Relaxed structures: BN

Hydrostatic pressure was applied to BN. The atoms and the lattice relaxed at each pressure.

BN (Fmm2), at 3 GPa, relaxed in rev-vdW-DF2 (VASP):
{"group": "Fmm2", "cell": {"a": 2.507, "b": 6.178, "c": 4.33}, "sites": [["B", "4a", 0, 0, 0.9998], ["N", "4a", 0, 0, 0.3335]]}
